Relaxed structures: AuCuSn2

Films of AuCuSn2 with (010) faces were cut to different thicknesses. Each has the bulk's composition, and bare surfaces. Indices refer to the conventional cell of the ordered crystal (Imm2). On the hexagonal axes of the simpler crystal in which Cu and Au aren't told apart, (010) is of the type {0001}. The in-plane lattice was held at the bulk's, and all atoms relaxed.

The (010) surface of AuCuSn2 (Imm2), 5.2 Å film, relaxed in PBEsol (GPAW):
8
Lattice="4.2696 0 0 0 7.2864 0 0 0 18.0142" pbc="T T F"
Sn 0 4.74 6.623
Au 0 0.052 7.558
Cu 2.135 3.651 7.789
Sn 0 2.512 9.007
Sn 2.135 6.103 9.007
Cu 2.135 3.651 10.226
Au 0 0.052 10.456
Sn 0 4.74 11.391

The (010) surface of AuCuSn2 (Imm2), 15.7 Å film, relaxed in PBEsol (GPAW):
24
Lattice="4.2696 0 0 0 7.2864 0 0 0 28.5061" pbc="T T F"
Sn 0 4.675 6.516
Au 0 7.199 7.591
Cu 2.135 3.65 7.726
Sn 0 2.482 8.797
Sn 2.135 6.011 8.913
Cu 2.135 3.49 10.197
Au 0 0.144 10.42
Sn 0 4.809 11.372
Sn 2.135 1.241 11.778
Au 2.135 3.812 12.845
Cu 0 0.019 13.027
Sn 0 2.472 14.253
Sn 2.135 6.258 14.253
Cu 0 0.019 15.479
Au 2.135 3.812 15.661
Sn 2.135 1.241 16.728
Sn 0 4.809 17.134
Au 0 0.144 18.086
Cu 2.135 3.49 18.309
Sn 2.135 6.011 19.593
Sn 0 2.482 19.709
Cu 2.135 3.65 20.78
Au 0 7.199 20.915
Sn 0 4.675 21.99
